Fe2Pd3Ag3 (P4mm)

This crystal was derived from Fe2Co3Ag3 (P4mm; itself made from Ni3Fe by substitution) by replacing Co by Pd.

How was it computed?
We optimised the atoms and lattice with plane-wave PBE in VASP, keeping the symmetry. We then ran LAK (VASP) on the result. For comparison we relaxed it with the machine-learned potential SevenNet-l3i5.

Computing times, on virtual CPUs of a shared server
Method | k-points | One run
PBE (VASP) | 9×9×5 | 3.5 min on 6 CPUs
LAK (VASP) | 9×9×5 | 10 min on 16 CPUs
SevenNet-l3i5 | n/a | under 1 s on 1 CPU
One run is the wall time to compute the 8-atom cell from scratch, at fixed geometry with those k-points, plus any analysis of its bands, orbitals and charges, which differs between methods.

The density of states is a broadened average over interpolated bands, and can be 20% or more from the value at the Fermi level itself. The spins were started parallel, and another order may lie lower.

What does the calculation predict?
Property | PBE | SevenNet-l3i5 | LAK
Formation energy (eV/atom) | 0.110 | 0.103 | n/a
Spin moment per atom (μB) | 0.93 | n/a | 0.96
Volume per atom (Å³) | 15.69 | 15.47 | n/a
Bulk modulus (GPa) | n/a | 118 | n/a
Density of states at E_F (states/eV per atom) | 1.22 | n/a | 0.78

It has no band gap in PBE, and the states at the Fermi level are mainly Fe d.

What is known of its stability?
At 0 K, SevenNet-l3i5 finds it unstable, with imaginary vibration in a supercell of 32 atoms (down to 38i cm⁻¹). In PBE it is unstable against its elements.

Where are the atoms?
The crystal is tetragonal (P4mm). Its primitive cell in extended XYZ format, in Å:
8
Lattice="3.993 0 0 0 0 -3.993 0 7.8739 0" pbc="T T T"
Fe 0 7.711 0
Fe 0 4.149 0
Pd 1.996 7.831 -1.996
Pd 1.996 5.918 0
Pd 0 5.918 -1.996
Ag 1.996 1.945 0
Ag 0 1.945 -1.996
Ag 1.996 3.951 -1.996